Computed properties of Ta2RuPdSn2 (I-42d)

Ta2RuPdSn2 was derived from Ta2RuNiSn2 (I-42d) by replacing Ni by Pd.

Method
The geometry is from HSE06 (420 eV cutoff) under symmetry constraints. Values from r2SCAN, the machine-learned potential MACE-MPA-0 and r2SCAN+rVV10 follow a separate relaxation.

Computing times, on virtual CPUs of a shared Intel Xeon server
Method | k-points | One run
HSE06 | 3×3×3 | 2.5 min on 2 CPUs
r2SCAN | 6×6×6 | 3.2 min on 2 CPUs
r2SCAN+rVV10 | 6×6×6 | 2 min on 8 CPUs
MACE-MPA-0 | n/a | under 1 s on 1 CPU
One run is the wall time to compute the 12-atom cell from scratch, at fixed geometry with those k-points, plus any analysis of its bands, orbitals and charges, which differs between methods. Semilocal runs correct the energies, forces and stresses of HSE06 for a coarse k-mesh, and a single run's time leaves them out.

The HSE06 k-mesh is coarse, which can put its gap about 0.05 eV off.

Structure
Tetragonal, I-42d (No. 122), with a = 6.174 Å, c = 12.309 Å
Pd 4a (0, 0, 0)
Ru 4b (0, 0, 1/2)
Sn 8d (0.248, 1/4, 0.1250)
Ta 8d (1/4, 0.238, 0.3750)

Properties
Property | Method and value
Band gap (eV) | HSE06 gives 1.13, r2SCAN gives 0.91, r2SCAN+rVV10 gives 0.92
Formation energy (eV/atom) | HSE06 gives −0.413, r2SCAN gives −0.303, MACE-MPA-0 gives −0.144
Volume per atom (Å³) | HSE06 gives 19.55, r2SCAN gives 19.73, MACE-MPA-0 gives 19.90, r2SCAN+rVV10 gives 19.57
Bulk modulus (GPa) | HSE06 gives 176, r2SCAN gives 171, MACE-MPA-0 gives 178
Harmonic-mean electron mass (m_e) | r2SCAN gives 0.798
Harmonic-mean hole mass (m_e) | r2SCAN gives 1.40
Shear modulus (GPa) | HSE06 gives 75, r2SCAN gives 71, MACE-MPA-0 gives 50
Debye temperature from elasticity (K) | HSE06 gives 317, r2SCAN gives 308, MACE-MPA-0 gives 261

In HSE06 the gap is indirect.

Stability
At 0 K, PBEsol in a DFT program finds no imaginary vibration at the zone centre.